Relaxed structures: ZnGeP2

In ZnGeP2, one P atom in 16 was replaced by As or Sn. All runs used one cell of 32 atoms, in which the atoms and the lattice relaxed.

As substituting for P in ZnGeP2 (I-42d), 1 in 16, relaxed in PBEsol (VASP):
32
Lattice="5.4484 -5.4433 -0.0028 -5.4484 -5.4433 0.0028 0.0055 5.4433 -10.7185" pbc="T T T"
Zn 0.005 -5.43 -10.711
Ge -2.711 -2.718 -10.712
P 1.389 -4.067 -9.388
P -1.349 -1.356 -9.392
P 4.066 -1.353 -9.395
P 1.391 1.346 -9.396
Ge -2.694 0.018 -8.069
Zn -0.047 2.669 -8.104
Zn 0.009 -2.72 -8.039
Ge 2.728 -0.001 -8.035
P -1.355 -4.094 -6.699
As -4.083 -1.399 -6.697
P 1.366 -1.346 -6.7
P -1.363 1.349 -6.698
Zn 2.722 -2.72 -5.36
Ge 0.003 -0.001 -5.364
Ge -0.023 -5.425 -5.328
Zn -2.671 -2.774 -5.293
P -1.368 -6.799 -4.005
P -4.108 -4.097 -4
P 1.342 -4.067 -4.011
P -1.335 -1.353 -4.005
Ge -0.007 -8.162 -2.685
Zn -2.731 -5.445 -2.654
Zn 2.726 -5.43 -2.689
Ge 0.011 -2.706 -2.662
P 1.362 -6.812 -1.367
P -1.361 -4.057 -1.339
P 4.087 -4.064 -1.342
P 1.363 -1.369 -1.314
Ge 2.715 -8.149 -0.019
Zn 0.008 -5.445 -0.024

Sn substituting for P in ZnGeP2 (I-42d), 1 in 16, relaxed in PBEsol (VASP):
32
Lattice="5.44 -5.4487 -0.0193 -5.44 -5.4487 0.0193 0.0376 5.4487 -10.8714" pbc="T T T"
Zn 0.039 -5.39 -10.831
Ge -2.656 -2.714 -10.848
P 1.442 -4.005 -9.554
P -1.266 -1.335 -9.565
P 1.448 1.295 -9.581
P 4.1 -1.34 -9.541
Zn -0.1 2.524 -8.357
Ge -2.653 0.033 -8.265
Zn 0.039 -2.709 -8.159
Ge 2.759 -0.01 -8.14
P -1.313 -4.093 -6.787
Sn -4.056 -1.534 -6.78
P 1.384 -1.342 -6.799
P -1.36 1.355 -6.793
Ge 0.008 -0.01 -5.459
Zn 2.728 -2.709 -5.439
Ge -0.02 -5.416 -5.314
Zn -2.573 -2.925 -5.223
P -1.333 -1.34 -4.058
P -1.407 -6.784 -4.015
P -4.121 -4.154 -3.998
P 1.325 -4.005 -4.045
Zn 2.729 -5.39 -2.768
Ge -0.017 -8.162 -2.731
Ge 0.023 -2.655 -2.663
Zn -2.74 -5.465 -2.607
P 1.379 -6.798 -1.465
P 4.085 -4.058 -1.373
P -1.355 -4.024 -1.354
P 1.35 -1.349 -1.262
Ge 2.707 -8.103 -0.064
Zn 0.029 -5.465 -0.101
